Monoclinic Cu2GaAlO2Se2 from first principles

This crystal was derived from Cu2GaAlS2Se2 (C2) by replacing S by O.

VASP relaxed the cell in r2SCAN, with PBE PAW potentials (O, Al, Cu, Ga_d, Se), a 520 eV cutoff, Gaussian smearing of 0.1 eV. A copy was also relaxed with PBEsol (VASP).

Computing times, on virtual CPUs of a shared Intel Xeon server
Method | k-points | One run
r2SCAN (VASP) | 7×7×9 | 4.2 min on 16 CPUs
PBEsol (VASP) | 7×7×9 | 3.3 min on 2 CPUs
SCAN (VASP) | 7×7×9 | 8.8 min on 8 CPUs
mBEEF (VASP) | 7×7×9 | 9.6 min on 6 CPUs
HSE06 (VASP) | 6×6×8 | 39 min on 16 CPUs
One run is the wall time to compute the 8-atom cell from scratch, at fixed geometry with those k-points, plus any analysis of its bands, orbitals and charges, which differs between methods. HSE06 (VASP) takes its exact exchange from every second k-point along each axis.

A machine-learned potential finds that this structure, once disturbed, distorts and gains at least 49 meV per atom. The density of states is a broadened average over interpolated bands, and can be 20% or more from the value at the Fermi level itself.

Method | Formation energy (eV/atom) | Volume per atom (Å³) | Density of states at E_F (states/eV per atom)
r2SCAN | −1.094 | 16.05 | 0.03
PBEsol | −0.952 | 15.69 | 0.06

It has no band gap in r2SCAN, and the states at the Fermi level are mainly Cu d and Se p.

The crystal is monoclinic (C2). Its primitive cell in JSON:
{"lattice_angstrom": [[3.7168, -4.7012, -0.2129], [3.7168, 4.7012, -0.2129], [-3.9218, 0.0, 3.9]], "species": ["Al", "O", "O", "Cu", "Cu", "Ga", "Se", "Se"], "fractional": [[0.2067, 0.7933, 0.5], [0.3557, 0.1285, 0.57], [0.8715, 0.6443, 0.43], [0.0382, 0.9618, 0.0], [0.6963, 0.3037, 0.5], [0.5042, 0.4958, 0.0], [0.0964, 0.3726, 0.992], [0.6274, 0.9036, 0.008]]}